Crystal record: Ca3Ni3Cu5Sn4 (P63mc)

The starting structure is that of Ca3Cu8Sn4 (P63mc), with the Cu on one of its sites replaced by Ni.

VASP relaxed the atoms and the lattice in PBE, with PBE PAW potentials (Ca_pv, Ni_pv, Cu, Sn_d), a 520 eV cutoff, Gaussian smearing of 0.1 eV and 4×4×4 k-points along the computed cell's own vectors. The spins are collinear and spin–orbit coupling is left out, so no moment has an orbital part. An atom's moment is the part within a sphere round it, so the atoms' moments needn't add up to the cell's.

Computing times, on virtual CPUs of a shared Intel Xeon server
Method | k-points | Work | Runs | Total CPU time
PBE (VASP) | 4×4×4 | 1 cell of 30 atoms, relaxed | 4 | 12 h
A total includes any relaxation, mostly from another method's geometry, and further runs for band edges, spin states, other properties or references, whose cells and meshes can differ.

The PBE formation energy is against the pure elements, each relaxed by the same method, and has no fitted corrections. In a test on known compounds, such values lay typically 0.05 eV per atom from measured enthalpies, and over 0.18 in one case of ten. It doesn't show whether the crystal is stable against other compounds.

The crystal is hexagonal, P63mc (No. 186), with a = 9.150 Å, c = 7.574 Å. These and the sites are of the conventional cell, and the computed one has 30 atoms.

Element | Site | Position | Spin moment in PBE (μB)
Ca | 6c | 0.0569, 0.5285, 0.4960 | 0.00
Ni | 6c | 0.1025, 0.2049, 0.4744 | 0.00
Cu | 2a | 0, 0, 0.2189 | 0.00
Cu | 6c | 0.1642, 0.3284, 0.1637 | 0.00
Cu | 2b | 2/3, 1/3, 0.3181 | 0.00
Sn | 2b | 1/3, 2/3, 0.1787 | 0.00
Sn | 6c | 0.3326, 0.1663, 0.2967 | 0.00

Property | Method and value
Net spin moment of the 30-atom cell | PBE gives 0.00 μB
Formation energy | PBE gives −0.307 eV/atom
Volume | PBE gives 18.31 Å³ per atom

In PBE the state given has no atom with a moment of 0.1 μB or more, and no gap or one of under 0.1 eV. Its spins started with sizes of 1.5 μB on Ni. The crystal was first relaxed from a start with parallel spins, and two other patterns of signs were then tried at that geometry. Both ended with much the same moments as the first. An order that wasn't tried may lie lower. The relaxation kept the symmetry of the atoms and their starting spins. Any distortions of under 0.02 Å were then averaged out.